Cubic Co7Al from first principles

This crystal was modelled from Ni7Al (Fm-3m) by replacing Ni by Co.

r2SCAN: meta-GGA DFT (VASP), gave the structure
PBEsol: plane-wave DFT (GPAW), relaxed for itself
PBEsol+SOC: plane-wave DFT (VASP), at the r2SCAN geometry
SevenNet-0: machine-learned potential, relaxed for itself

Computing times, on virtual CPUs of a shared Intel Xeon server
Method | k-points | One run
r2SCAN (VASP) | 9×9×9 | not given
r2SCAN (GPAW) | 9×9×9 | 2.5 min on 8 CPUs
PBEsol (GPAW) | 9×9×9 | 79 s on 8 CPUs
PBEsol+SOC (VASP) | 9×9×9 | not given
revTPSS (VASP) | 9×9×9 | not given
OFR2 (VASP) | 9×9×9 | not given
SevenNet-0 | n/a | under 1 s on 1 CPU
PBEsol+DMFT (w2dynamics) | 14×14×14 | not given
One run is the wall time to compute the 8-atom cell from scratch, at fixed geometry with those k-points, plus any analysis of its bands, orbitals and charges, which differs between methods. DMFT's k-points and times are for primitive cells, which can have fewer atoms, and one run covers its bands and all the iterations of its loop.

r2SCAN tends to overstate a metal's moments. The density of states is a broadened average over interpolated bands, and can be 20% or more from the value at the Fermi level itself. The spins were started parallel, and another order may lie lower.

{"space_group": "Fm-3m (No. 225)", "abc_angstrom": [7.083, 7.083, 7.083], "angles": [90, 90, 90], "sites": [["Al", "4b", 0, 0, 0.5], ["Co", "4a", 0, 0, 0], ["Co", "24d", 0, 0.25, 0.25]]}

Property | Method and value
Formation energy (eV/atom) | r2SCAN gives −0.101, PBEsol gives −0.066, SevenNet-0 gives −0.133
Spin moment per atom (μB) | r2SCAN gives 1.45, PBEsol gives 1.21, PBEsol+SOC gives 1.26
Volume per atom (Å³) | r2SCAN gives 11.10, PBEsol gives 10.72, SevenNet-0 gives 10.84
Bulk modulus (GPa) | r2SCAN gives 193, PBEsol gives 222, SevenNet-0 gives 111
Density of states at E_F (states/eV per atom) | r2SCAN gives 0.67, PBEsol gives 1.33, PBEsol+SOC gives 1.39
Shear modulus (GPa) | r2SCAN gives 65, PBEsol gives 91, SevenNet-0 gives 68

It has no band gap in r2SCAN, and the states at the Fermi level are mainly Co d. The force field MEAM disagrees on the volume per atom, giving 11.93 Å³. The hybrid HSE06 in the program VASP has no result, as it failed a test of convergence. Dynamical mean-field theory (PBEsol+DMFT in w2dynamics; U = 7.3 eV and J = 0.88 eV on Co d) describes the paramagnet at 600 K. Such results depend on U and J. The paramagnet is a Fermi liquid. It has a mass enhancement of 2.1 and unscreened d moments of up to 0.7 μB.

At 0 K, SevenNet-0 finds no imaginary vibration in a supercell of 64 atoms.